Relaxed structures: HfZrO4

The Zr and Hf atoms of HfZrO4 were arranged in different patterns on the sites that they share. All patterns used one cell of 12 atoms with 4 of these sites, and the atoms and the lattice relaxed.

HfZrO4 (C2/m), C2/m order with 25% unlike pairs, relaxed in r2SCAN (VASP):
{"group": "C2/m", "cell": {"a": 11.315, "b": 3.997, "c": 7.996, "beta": 110.63}, "sites": [["Hf", "4i", 0.1256, 0, 0.9383], ["O", "4i", 0.0756, 0, 0.161], ["O", "4i", 0.0781, 0, 0.6657], ["O", "4i", 0.1728, 0.5, 0.4611], ["O", "4i", 0.1735, 0.5, 0.9616], ["Zr", "4i", 0.1243, 0, 0.4363]]}

HfZrO4 (C2/m), C2/m order with 25% unlike pairs, relaxed in PBEsol (Quantum ESPRESSO):
{"group": "C2/m", "cell": {"a": 11.302, "b": 3.993, "c": 7.988, "beta": 110.67}, "sites": [["Hf", "4i", 0.1252, 0, 0.9377], ["O", "4i", 0.076, 0, 0.1623], ["O", "4i", 0.0776, 0, 0.6645], ["O", "4i", 0.173, 0.5, 0.4614], ["O", "4i", 0.1733, 0.5, 0.9616], ["Zr", "4i", 0.1248, 0, 0.4371]]}

HfZrO4 (C2/m), C2/m order with 75% unlike pairs, relaxed in r2SCAN (VASP):
{"group": "C2/m", "cell": {"a": 11.325, "b": 3.996, "c": 7.993, "beta": 110.67}, "sites": [["Hf", "4i", 0.1229, 0.5, 0.1868], ["O", "4i", 0.0766, 0.5, 0.4127], ["O", "4i", 0.077, 0.5, 0.9141], ["O", "4i", 0.1689, 0, 0.2099], ["O", "4i", 0.1775, 0, 0.7135], ["Zr", "4i", 0.1271, 0.5, 0.6882]]}

HfZrO4 (C2/m), C2/m order with 75% unlike pairs, relaxed in PBEsol (Quantum ESPRESSO):
{"group": "C2/m", "cell": {"a": 11.307, "b": 3.993, "c": 7.986, "beta": 110.68}, "sites": [["Hf", "4i", 0.1237, 0.5, 0.1872], ["O", "4i", 0.0767, 0.5, 0.4133], ["O", "4i", 0.0769, 0.5, 0.9135], ["O", "4i", 0.1705, 0, 0.2106], ["O", "4i", 0.1759, 0, 0.7127], ["Zr", "4i", 0.1263, 0.5, 0.6878]]}
